Crystal record: ZnNi4AlP (P4/mmm)

This crystal was modelled from PdNi4AlP (P4/mmm) by replacing Pd by Zn.

The DFT code relaxed the cell in r2SCAN, with the DFT code's soft PAW datasets, plane waves to 500 eV, Gaussian smearing of 0.1 eV. A copy was also relaxed with PBEsol.

Computing times, on virtual CPUs of a shared AMD EPYC server
Method | k-points | One run
r2SCAN | 11×11×6 | 58 s on 1 CPU
PBEsol | 11×11×6 | 41 s on 1 CPU
r2SCAN+rVV10 | 11×11×6 | 31 s on 1 CPU
HSE06 | 9×9×5 | 45 s on 4 CPUs
HISS | 9×9×5 | 45 s on 4 CPUs
PBEsol+DMFT (w2dynamics) | 14×14×8 | not given
One run is the wall time to compute the 7-atom cell from scratch, at fixed geometry with those k-points, plus any analysis of its bands, orbitals and charges, which differs between methods. DMFT's k-points and times are for primitive cells, which can have fewer atoms, and one run covers its bands and all the iterations of its loop.

The properties listed below are for a state with no moment on Ni. The formation energy's elemental references include orthorhombic P. The resistivity is only the part that phonons cause in a perfect, ordered crystal, by the Boltzmann equation with harmonic phonons and no thermal expansion. In tests, half of 74 compounds measured 1.1 to 2 times r2SCAN's value, or 1.2 to 2.1 times PBEsol's, in part from their defects. A quarter measured more, carbides often several times as much, and a few about a third less than was computed. The mean over directions is the inverse of the mean conductivity, and is near a polycrystal's value.

data_ZnNi4AlP
_symmetry_space_group_name_H-M 'P4/mmm'
_symmetry_Int_Tables_number 123
_cell_length_a 3.663
_cell_length_b 3.663
_cell_length_c 6.11
_cell_angle_alpha 90
_cell_angle_beta 90
_cell_angle_gamma 90
loop_
_atom_site_label
_atom_site_fract_x
_atom_site_fract_y
_atom_site_fract_z
Al1 0.5 0.5 0
P1 0 0 0.5
Ni1 0 0.5 0.2875
Zn1 0 0 0

Method | Formation energy (eV/atom) | Volume per atom (Å³) | Resistivity from phonons at 300 K (mean over directions), in μΩ cm | Bulk modulus (GPa)
r2SCAN | −0.441 | 11.71 | 15.5 | n/a
PBEsol | −0.472 | 11.63 | 17.0 | 184

It has no band gap in r2SCAN, and the states at the Fermi level are mainly Ni d. It has none in HSE06 or HISS either. Dynamical mean-field theory (PBEsol+DMFT in w2dynamics; U = 8.5 eV and J = 0.93 eV on Ni d; a static U of 2 eV on P p) describes the paramagnet at 600 K. Such results depend on U and J, and some true Mott insulators stay metals. The paramagnet is a Fermi liquid. It has a mass enhancement of 1.3 and no large unscreened d moment.

At 0 K, r2SCAN finds no imaginary vibration in a supercell of 224 atoms, though the machine-learned potential SevenNet-0 finds a vibration that is very soft or unstable.